Relaxed structures: HgS

In HgS, one Hg atom in 12 was replaced by Hf or Re. All runs used one cell of 24 atoms, in which the atoms and the lattice relaxed.

HgS (P3221), relaxed in vdW-DF3-opt2 (Quantum ESPRESSO):
{"group": "P3_221", "cell": {"a": 4.195, "c": 9.543}, "sites": [["Hg", "3a", 0, 0.2797, "1/3"], ["S", "3b", 0, 0.504, "5/6"]]}

Hf substituting for Hg in HgS (P3221), 1 in 12, relaxed in r2SCAN+rVV10 (our DFT code):
24
Lattice="8.8034 0 0 -4.4017 6.7243 -0.2075 0 -0.2724 9.8665" pbc="T T T"
Hg -0.515 5.774 -0.176
Hg 3.861 5.754 -0.083
Hg 6.499 2.641 0.219
S 0.034 3.287 1.386
S 2.39 -0.045 1.644
S 6.688 -0.045 1.644
S 4.435 3.347 1.696
Hg 2.098 3.992 2.863
Hg -0.541 0.879 3.165
Hg 3.887 0.86 3.257
Hg 5.881 4.339 3.296
S 1.105 1.505 4.748
S 5.401 1.572 4.952
S -1.577 5.162 5.119
S 3.463 5.15 5.206
Hg 3.383 3.133 6.496
Hg -1.019 3.228 6.452
Hf 0.778 -0.182 6.578
Hg 5.501 -0.182 6.578
S 7.864 1.211 7.742
S 2.825 1.199 7.829
S 0.999 4.789 7.996
S -3.297 4.856 8.2
Hg 1.479 2.022 9.652

Hf substituting for Hg in HgS (P3221), 1 in 12, relaxed in rVV10 (VASP):
24
Lattice="8.7803 0 0 -4.3902 6.9485 -0.1485 0 -0.1914 9.9817" pbc="T T T"
Hg -0.511 5.929 -0.115
Hg 3.823 5.901 -0.046
Hg 6.258 2.572 0.186
S -0.12 3.354 1.395
S 2.354 -0.032 1.664
S 6.62 -0.032 1.664
S 4.27 3.53 1.784
Hg 1.867 4.312 2.993
Hg -0.567 0.984 3.225
Hg 3.879 0.955 3.294
Hg -2.908 4.556 3.33
S 1.184 1.577 4.815
S 5.468 1.688 4.998
S -1.494 5.393 5.206
S 3.52 5.389 5.313
Hg 3.447 3.299 6.603
Hg -0.943 3.394 6.557
Hf 0.836 -0.128 6.654
Hg 5.539 -0.128 6.654
S -0.87 1.304 7.848
S 2.896 1.301 7.954
S 1.078 5.005 8.162
S -3.206 5.116 8.345
Hg 1.482 2.138 9.83

Hf substituting for Hg in HgS (P3221), 1 in 12, relaxed in LDA (our DFT code):
24
Lattice="8.1701 0 0 -4.0851 6.7163 -0.1606 0 -0.2156 9.4651" pbc="T T T"
Hg -0.574 5.621 -0.125
Hg 3.484 5.591 -0.132
Hg 5.736 2.298 0.16
S -0.233 3.276 1.399
S 2.013 -0.036 1.578
S 6.077 -0.036 1.578
S 3.852 3.368 1.596
Hg 1.651 4.347 2.834
Hg -2.713 4.449 3.049
Hg 3.511 1.024 3.119
Hg -0.601 1.054 3.126
S 1.148 1.711 4.616
S 5.17 1.678 4.719
S -1.279 5.254 4.845
S 3.271 5.192 4.931
Hg -0.696 3.281 6.184
Hf 0.876 -0.144 6.31
Hg 5.254 -0.144 6.31
Hg 3.389 3.148 6.275
S -0.814 1.237 7.529
S 2.806 1.174 7.615
S 1.085 4.751 7.741
S -2.937 4.718 7.843
Hg 1.372 1.979 9.41

Hf substituting for Hg in HgS (P3221), 1 in 12, relaxed in vdW-DF3-opt2 (Quantum ESPRESSO):
24
Lattice="8.7537 0 0 -4.3769 6.8278 -0.1686 0 -0.2207 9.832" pbc="T T T"
Hg -0.507 5.839 -0.138
Hg 3.838 5.824 -0.066
Hg 6.32 2.567 0.222
S -0.074 3.306 1.377
S 2.361 -0.037 1.639
S 6.63 -0.037 1.639
S 4.303 3.448 1.731
Hg 1.943 4.187 2.887
Hg -0.539 0.931 3.174
Hg 3.87 0.915 3.247
Hg 5.834 4.464 3.29
S 1.176 1.543 4.733
S 5.43 1.64 4.927
S -1.527 5.293 5.122
S 3.47 5.263 5.216
Hg 3.404 3.206 6.489
Hg -0.973 3.327 6.451
Hf 0.802 -0.147 6.555
Hg 5.508 -0.147 6.555
S -0.906 1.271 7.725
S 2.85 1.24 7.818
S 1.053 4.894 8.013
S -3.201 4.99 8.208
Hg 1.457 2.07 9.651

Re substituting for Hg in HgS (P3221), 1 in 12, spin-polarized, relaxed in r2SCAN+rVV10 (our DFT code):
24
Lattice="8.4061 0 0 -4.2031 6.7461 -0.4137 0 -0.54 9.6318" pbc="T T T"
Hg 3.702 5.577 -0.299
Hg 1.434 2.437 -0.083
S 4.331 3.031 1.11
S 2.053 -0.09 1.605
S 6.397 -0.09 1.605
S 0.128 3.535 1.687
Hg 5.638 4.129 2.88
Hg -0.501 0.989 3.096
Hg 1.787 4.463 3.136
Hg 3.588 0.701 3.24
S 5.257 1.4 4.785
S 3.471 4.842 4.822
S -1.685 5.272 4.785
S 0.979 1.487 4.87
Hg -0.786 3.225 5.978
Re 0.846 -0.36 6.421
Hg 5.39 -0.36 6.421
Hg 3.417 2.801 6.451
S 2.518 0.754 7.644
S -0.732 1.184 7.606
S 5.182 4.539 7.558
S 1.054 4.626 7.644
Hg -0.615 5.326 9.189
Hg 5.99 1.563 9.293

Re substituting for Hg in HgS (P3221), 1 in 12, spin-polarized, relaxed in rVV10 (VASP):
24
Lattice="8.5567 0 0 -4.2783 6.9329 -0.4019 0 -0.5258 9.8316" pbc="T T T"
Hg 3.76 5.695 -0.281
Hg 1.472 2.48 -0.071
S 4.382 3.124 1.131
S 2.084 -0.088 1.639
S 6.507 -0.088 1.639
S 0.103 3.634 1.745
Hg 5.751 4.277 2.946
Hg -0.518 1.063 3.156
Hg 1.812 4.63 3.192
Hg 3.66 0.767 3.289
S 5.362 1.476 4.885
S 3.535 5.03 4.938
S -1.703 5.475 4.924
S 1.006 1.524 4.987
Hg -0.821 3.324 6.139
Re 0.886 -0.351 6.554
Hg 5.49 -0.351 6.554
Hg 3.457 2.908 6.568
S 5.284 4.708 7.72
S 2.576 0.757 7.783
S -0.743 1.201 7.769
S 1.084 4.756 7.822
Hg -0.619 5.465 9.417
Hg 6.09 1.602 9.515

Re substituting for Hg in HgS (P3221), 1 in 12, spin-polarized, relaxed in LDA (our DFT code):
24
Lattice="8.0695 0 0 -4.0347 6.705 -0.3254 0 -0.4255 9.3871" pbc="T T T"
Hg 3.474 5.418 -0.187
Hg 1.396 2.352 -0.011
S 4.05 3.029 1.142
S 1.878 -0.071 1.565
S 6.034 -0.071 1.565
S 0.015 3.534 1.662
Hg 5.43 4.212 2.815
Hg -0.56 1.145 2.99
Hg 1.629 4.566 3.104
Hg 3.404 0.821 3.162
S 0.986 1.543 4.742
S 5.112 1.519 4.669
S 3.396 4.898 4.718
S -1.529 5.34 4.727
Hg -0.696 3.282 5.898
Re 0.834 -0.284 6.258
Hg 5.295 -0.284 6.258
Hg 3.339 2.855 6.293
S 5.02 4.594 7.448
S 2.506 0.797 7.464
S -0.638 1.239 7.473
S 1.078 4.618 7.522
Hg -0.631 5.317 9.028
Hg 5.664 1.572 9.087

Re substituting for Hg in HgS (P3221), 1 in 12, spin-polarized, relaxed in vdW-DF-cx (SIESTA):
24
Lattice="7.934 0 0 -3.967 6.8198 -0.2074 0 -0.2606 9.4787" pbc="T T T"
Hg 3.365 5.579 -0.141
Hg 1.378 2.317 0.017
S 3.8 3.182 1.261
S 1.741 -0.043 1.58
S 5.797 -0.043 1.58
S -0.167 3.551 1.692
Hg -2.589 4.416 2.935
Hg -0.602 1.154 3.093
Hg 3.325 1.044 3.151
Hg 1.482 4.667 3.184
S 5.113 1.747 4.72
S 1.062 1.705 4.805
S 3.394 5.157 4.783
S -1.335 5.579 4.869
Hg -0.673 3.403 6.065
Re 0.925 -0.174 6.319
Hg 5.253 -0.174 6.319
Hg 3.294 3.07 6.366
S 2.632 0.893 7.562
S -0.573 1.315 7.648
S 5.029 4.768 7.626
S 1.146 4.725 7.711
Hg 5.449 1.806 9.247
Hg -0.642 5.428 9.28
